Relaxed structures: Nb3B4

Shear strain was applied to Nb3B4 between [010] and [001]. The strain is the decrease of the right angle between them, in hundredths of a radian. Only the atoms relaxed in the strained cells.

Nb3B4 (Immm), relaxed in optPBE-vdW (VASP):
{"group": "Immm", "cell": {"a": 3.154, "b": 3.326, "c": 14.148}, "sites": [["B", "4i", 0, 0, 0.4358], ["B", "4j", 0, 0.5, 0.1322], ["Nb", "2a", 0, 0, 0], ["Nb", "4j", 0, 0.5, 0.3148]]}

Nb3B4 (Immm), relaxed in r2SCAN+SOC (our DFT code):
{"group": "Immm", "cell": {"a": 3.145, "b": 3.303, "c": 14.093}, "sites": [["B", "4i", 0, 0, 0.4358], ["B", "4j", 0, 0.5, 0.1323], ["Nb", "2a", 0, 0, 0], ["Nb", "4j", 0, 0.5, 0.3151]]}

Nb3B4 (Immm), relaxed in HISS (our DFT code):
{"group": "Immm", "cell": {"a": 3.127, "b": 3.278, "c": 13.98}, "sites": [["B", "4i", 0, 0, 0.4358], ["B", "4j", 0, 0.5, 0.1326], ["Nb", "2a", 0, 0, 0], ["Nb", "4j", 0, 0.5, 0.3152]]}

Nb3B4 (Immm), +1.5% shear strain between [010] and [001], relaxed in r2SCAN (our DFT code):
{"group": "C2/m", "cell": {"a": 14.425, "b": 3.145, "c": 3.304, "beta": 102.38}, "sites": [["B", "4i", 0.0642, 0.5, 0.5643], ["B", "4i", 0.1323, 0, 0.6311], ["Nb", "2a", 0, 0, 0], ["Nb", "4i", 0.1849, 0.5, 0.1833]]}

Nb3B4 (Immm), +1.5% shear strain between [010] and [001], relaxed in PBEsol (our DFT code):
{"group": "C2/m", "cell": {"a": 14.36, "b": 3.132, "c": 3.279, "beta": 102.34}, "sites": [["B", "4i", 0.0643, 0.5, 0.5644], ["B", "4i", 0.1325, 0, 0.6314], ["Nb", "2a", 0, 0, 0], ["Nb", "4i", 0.1851, 0.5, 0.1834]]}

Nb3B4 (Immm), +1.5% shear strain between [010] and [001], relaxed in optPBE-vdW (VASP):
{"group": "C2/m", "cell": {"a": 14.486, "b": 3.154, "c": 3.326, "beta": 102.41}, "sites": [["B", "4i", 0.0642, 0.5, 0.5643], ["B", "4i", 0.1322, 0, 0.631], ["Nb", "2a", 0, 0, 0], ["Nb", "4i", 0.1852, 0.5, 0.1836]]}

Nb3B4 (Immm), +1.5% shear strain between [010] and [001], relaxed in r2SCAN+SOC (our DFT code):
{"group": "C2/m", "cell": {"a": 14.428, "b": 3.145, "c": 3.303, "beta": 102.37}, "sites": [["B", "4i", 0.0642, 0.5, 0.5644], ["B", "4i", 0.1323, 0, 0.6311], ["Nb", "2a", 0, 0, 0], ["Nb", "4i", 0.1849, 0.5, 0.1833]]}

Nb3B4 (Immm), +1.5% shear strain between [010] and [001], relaxed in HISS (our DFT code):
{"group": "C2/m", "cell": {"a": 14.311, "b": 3.127, "c": 3.279, "beta": 102.38}, "sites": [["B", "4i", 0.0642, 0.5, 0.5646], ["B", "4i", 0.1326, 0, 0.6315], ["Nb", "2a", 0, 0, 0], ["Nb", "4i", 0.1848, 0.5, 0.1832]]}

Nb3B4 (Immm), +3% shear strain between [010] and [001], relaxed in r2SCAN (our DFT code):
{"group": "C2/m", "cell": {"a": 14.378, "b": 3.145, "c": 3.304, "beta": 101.56}, "sites": [["B", "4i", 0.0642, 0.5, 0.5645], ["B", "4i", 0.1323, 0, 0.6299], ["Nb", "2a", 0, 0, 0], ["Nb", "4i", 0.1849, 0.5, 0.1816]]}

Nb3B4 (Immm), +3% shear strain between [010] and [001], relaxed in PBEsol (our DFT code):
{"group": "C2/m", "cell": {"a": 14.313, "b": 3.132, "c": 3.28, "beta": 101.52}, "sites": [["B", "4i", 0.0643, 0.5, 0.5646], ["B", "4i", 0.1326, 0, 0.6303], ["Nb", "2a", 0, 0, 0], ["Nb", "4i", 0.1851, 0.5, 0.1817]]}

Nb3B4 (Immm), +3% shear strain between [010] and [001], relaxed in optPBE-vdW (VASP):
{"group": "C2/m", "cell": {"a": 14.438, "b": 3.154, "c": 3.326, "beta": 101.59}, "sites": [["B", "4i", 0.0641, 0.5, 0.5645], ["B", "4i", 0.1322, 0, 0.6299], ["Nb", "2a", 0, 0, 0], ["Nb", "4i", 0.1852, 0.5, 0.1819]]}

Nb3B4 (Immm), +3% shear strain between [010] and [001], relaxed in r2SCAN+SOC (our DFT code):
{"group": "C2/m", "cell": {"a": 14.381, "b": 3.145, "c": 3.303, "beta": 101.55}, "sites": [["B", "4i", 0.0642, 0.5, 0.5645], ["B", "4i", 0.1323, 0, 0.6299], ["Nb", "2a", 0, 0, 0], ["Nb", "4i", 0.1849, 0.5, 0.1816]]}

Nb3B4 (Immm), +3% shear strain between [010] and [001], relaxed in HISS (our DFT code):
{"group": "C2/m", "cell": {"a": 14.265, "b": 3.127, "c": 3.279, "beta": 101.56}, "sites": [["B", "4i", 0.0642, 0.5, 0.5649], ["B", "4i", 0.1327, 0, 0.6304], ["Nb", "2a", 0, 0, 0], ["Nb", "4i", 0.1848, 0.5, 0.1816]]}

Nb3B4 (Immm), +4.5% shear strain between [010] and [001], relaxed in r2SCAN (our DFT code):
{"group": "C2/m", "cell": {"a": 14.331, "b": 3.145, "c": 3.304, "beta": 100.74}, "sites": [["B", "4i", 0.0641, 0.5, 0.5646], ["B", "4i", 0.1323, 0, 0.6287], ["Nb", "2a", 0, 0, 0], ["Nb", "4i", 0.1849, 0.5, 0.1799]]}

Nb3B4 (Immm), +4.5% shear strain between [010] and [001], relaxed in PBEsol (our DFT code):
{"group": "C2/m", "cell": {"a": 14.267, "b": 3.132, "c": 3.28, "beta": 100.7}, "sites": [["B", "4i", 0.0643, 0.5, 0.5647], ["B", "4i", 0.1326, 0, 0.6291], ["Nb", "2a", 0, 0, 0], ["Nb", "4i", 0.1851, 0.5, 0.1798]]}

Nb3B4 (Immm), +4.5% shear strain between [010] and [001], relaxed in optPBE-vdW (VASP):
{"group": "C2/m", "cell": {"a": 14.391, "b": 3.154, "c": 3.327, "beta": 100.77}, "sites": [["B", "4i", 0.0641, 0.5, 0.5646], ["B", "4i", 0.1322, 0, 0.6288], ["Nb", "2a", 0, 0, 0], ["Nb", "4i", 0.1851, 0.5, 0.1803]]}

Nb3B4 (Immm), +4.5% shear strain between [010] and [001], relaxed in r2SCAN+SOC (our DFT code):
{"group": "C2/m", "cell": {"a": 14.334, "b": 3.145, "c": 3.304, "beta": 100.73}, "sites": [["B", "4i", 0.0642, 0.5, 0.5647], ["B", "4i", 0.1323, 0, 0.6287], ["Nb", "2a", 0, 0, 0], ["Nb", "4i", 0.1849, 0.5, 0.1798]]}

Nb3B4 (Immm), +4.5% shear strain between [010] and [001], relaxed in HISS (our DFT code):
{"group": "C2/m", "cell": {"a": 14.218, "b": 3.127, "c": 3.279, "beta": 100.74}, "sites": [["B", "4i", 0.0642, 0.5, 0.5651], ["B", "4i", 0.1327, 0, 0.6293], ["Nb", "2a", 0, 0, 0], ["Nb", "4i", 0.1848, 0.5, 0.1799]]}

Nb3B4 (Immm), +4.5% shear strain between [010] and [001], relaxed in HSE06 (our DFT code):
{"group": "C2/m", "cell": {"a": 14.27, "b": 3.136, "c": 3.285, "beta": 100.72}, "sites": [["B", "4i", 0.0643, 0.5, 0.5651], ["B", "4i", 0.1327, 0, 0.6292], ["Nb", "2a", 0, 0, 0], ["Nb", "4i", 0.1849, 0.5, 0.1797]]}
